Computed properties of Ti3MoAlCo (Amm2)

Ti3MoAlCo was modelled from Ti3MoAl2 (Cmmm) by replacing 50% of the Al by Co in an ordered pattern.

We optimised the atoms and lattice with plane-wave r2SCAN in VASP, keeping the symmetry. For comparison we relaxed it with PBEsol (VASP) and the machine-learned potential PET-OMat-S.

Computing times, on virtual CPUs of a shared Intel Xeon server
Method | k-points | One run
r2SCAN (VASP) | 8×8×5 | not given
r2SCAN (GPAW) | 8×8×5 | 36 min on 8 CPUs
PBEsol (VASP) | 8×8×5 | not given
PET-OMat-S | n/a | under 1 s on 1 CPU
One run is the wall time to compute the 12-atom cell from scratch, at fixed geometry with those k-points, plus any analysis of its bands, orbitals and charges, which differs between methods.

r2SCAN tends to overstate a metal's moments. The density of states is a broadened average over interpolated bands, and can be 20% or more from the value at the Fermi level itself. The spins were started parallel, and another order may lie lower.

Property | r2SCAN | PBEsol | PET-OMat-S
Formation energy (eV/atom) | −0.318 | −0.309 | −0.303
Spin moment per atom (μB) | 0.10 | 0.03 | n/a
Volume per atom (Å³) | 15.17 | 14.58 | 15.12
Bulk modulus (GPa) | n/a | n/a | 137
Density of states within 0.4 eV of E_F (states/eV per atom) | 0.68 | 0.80 | n/a

It has no band gap in r2SCAN. The force field EAM disagrees on the volume per atom, giving 16.24 Å³.

At 0 K, PET-OMat-S finds no imaginary vibration in a supercell of 24 atoms. Its r2SCAN energy of mixing from Ti3MoAl2 and Ti3MoCo2 in the Cmmm structure is +38 meV/atom.

data_Ti3MoAlCo
_symmetry_space_group_name_H-M 'Amm2'
_symmetry_Int_Tables_number 38
_cell_length_a 6.142
_cell_length_b 4.454
_cell_length_c 13.311
_cell_angle_alpha 90
_cell_angle_beta 90
_cell_angle_gamma 90
loop_
_atom_site_label
_atom_site_fract_x
_atom_site_fract_y
_atom_site_fract_z
Co1 0 0 0.5007
Al1 0.5 0 0.4976
Co2 0.5 0 0.1674
Al2 0.5 0 0.8344
Ti1 0.2373 0 0.0051
Ti2 0.2384 0 0.3294
Ti3 0.2433 0 0.6652
Mo1 0 0 0.1643
Mo2 0 0 0.8362